Relaxed structures: Mg2SiO4

In Mg2SiO4, a fraction x of the Si atoms was replaced by Ge. Every composition used one cell of 14 atoms with 2 of these sites, and the atoms and the lattice relaxed.

Mg2SiO4 (Fd-3m), relaxed in r2SCAN (VASP):
{"group": "Fd-3m", "origin": 2, "cell": {"a": 8.052}, "sites": [["Mg", "16c", 0, 0, 0], ["O", "32e", 0.0056, 0.0056, 0.7444], ["Si", "8b", 0.125, 0.125, 0.625]]}

Mg2SiO4 (Fd-3m), relaxed in LDA (Quantum ESPRESSO):
{"group": "Fd-3m", "origin": 2, "cell": {"a": 7.993}, "sites": [["Mg", "16c", 0, 0, 0], ["O", "32e", 0.0052, 0.0052, 0.7448], ["Si", "8b", 0.125, 0.125, 0.625]]}

Mg2SiO4 (Fd-3m), relaxed in SCAN (VASP):
{"group": "Fd-3m", "origin": 2, "cell": {"a": 8.035}, "sites": [["Mg", "16c", 0, 0, 0], ["O", "32e", 0.0056, 0.0056, 0.7444], ["Si", "8b", 0.125, 0.125, 0.625]]}

Mg4SiGeO8 (F-43m), relaxed in r2SCAN (VASP):
{"group": "F-43m", "cell": {"a": 8.15}, "sites": [["Ge", "4a", 0, 0, 0], ["Mg", "16e", 0.125, 0.125, 0.375], ["O", "16e", 0.1257, 0.1257, 0.1257], ["O", "16e", 0.1314, 0.1314, 0.6314], ["Si", "4d", 0.25, 0.25, 0.75]]}

Mg4SiGeO8 (F-43m), relaxed in LDA (Quantum ESPRESSO):
{"group": "F-43m", "cell": {"a": 8.087}, "sites": [["Ge", "4a", 0, 0, 0], ["Mg", "16e", 0.1248, 0.1248, 0.3752], ["O", "16e", 0.126, 0.126, 0.126], ["O", "16e", 0.131, 0.131, 0.631], ["Si", "4d", 0.25, 0.25, 0.75]]}

Mg2GeO4 (Fd-3m), relaxed in LDA (Quantum ESPRESSO):
{"group": "Fd-3m", "origin": 2, "cell": {"a": 8.175}, "sites": [["Ge", "8b", 0.125, 0.125, 0.625], ["Mg", "16c", 0, 0, 0], ["O", "32e", 0.0004, 0.0004, 0.2496]]}

Mg2GeO4 (Fd-3m), relaxed in SCAN (VASP) (doubtful: the pseudopotential, basis or grid may have caused an error):
{"group": "Fd-3m", "origin": 2, "cell": {"a": 8.244}, "sites": [["Ge", "8b", 0.125, 0.125, 0.625], ["Mg", "16c", 0, 0, 0], ["O", "32e", 0.0007, 0.0007, 0.2493]]}
